Relaxed structures: Ba2AgSb

In Ba2AgSb, one Ag atom in 8 was replaced by Zn or Cd. All runs used one cell of 32 atoms, in which the atoms and the lattice relaxed.

Zn substituting for Ag in Ba2AgSb (Fm-3m), 1 in 8, relaxed in r2SCAN (VASP):
{"group": "Fm-3m", "cell": {"a": 16.669}, "sites": [["Ag", "4a", 0, 0, 0], ["Ag", "24d", 0, 0.25, 0.25], ["Ba", "32f", 0.1244, 0.1244, 0.1244], ["Ba", "32f", 0.1265, 0.1265, 0.3735], ["Sb", "8c", 0.25, 0.25, 0.25], ["Sb", "24e", 0, 0, 0.2523], ["Zn", "4b", 0, 0, 0.5]]}

Zn substituting for Ag in Ba2AgSb (Fm-3m), 1 in 8, relaxed in PBE (VASP):
{"group": "Fm-3m", "cell": {"a": 16.725}, "sites": [["Ag", "4a", 0, 0, 0], ["Ag", "24d", 0, 0.25, 0.25], ["Ba", "32f", 0.1246, 0.1246, 0.1246], ["Ba", "32f", 0.1267, 0.1267, 0.3733], ["Sb", "8c", 0.25, 0.25, 0.25], ["Sb", "24e", 0, 0, 0.2526], ["Zn", "4b", 0, 0, 0.5]]}

Cd substituting for Ag in Ba2AgSb (Fm-3m), 1 in 8, relaxed in r2SCAN (VASP):
{"group": "Fm-3m", "cell": {"a": 16.694}, "sites": [["Ag", "4a", 0, 0, 0], ["Ag", "24d", 0, 0.25, 0.25], ["Ba", "32f", 0.1241, 0.1241, 0.1241], ["Ba", "32f", 0.1273, 0.1273, 0.3727], ["Cd", "4b", 0, 0, 0.5], ["Sb", "8c", 0.25, 0.25, 0.25], ["Sb", "24e", 0, 0, 0.2525]]}

Cd substituting for Ag in Ba2AgSb (Fm-3m), 1 in 8, relaxed in PBE (VASP):
{"group": "Fm-3m", "cell": {"a": 16.752}, "sites": [["Ag", "4a", 0, 0, 0], ["Ag", "24d", 0, 0.25, 0.25], ["Ba", "32f", 0.1244, 0.1244, 0.1244], ["Ba", "32f", 0.1276, 0.1276, 0.3724], ["Cd", "4b", 0, 0, 0.5], ["Sb", "8c", 0.25, 0.25, 0.25], ["Sb", "24e", 0, 0, 0.2528]]}
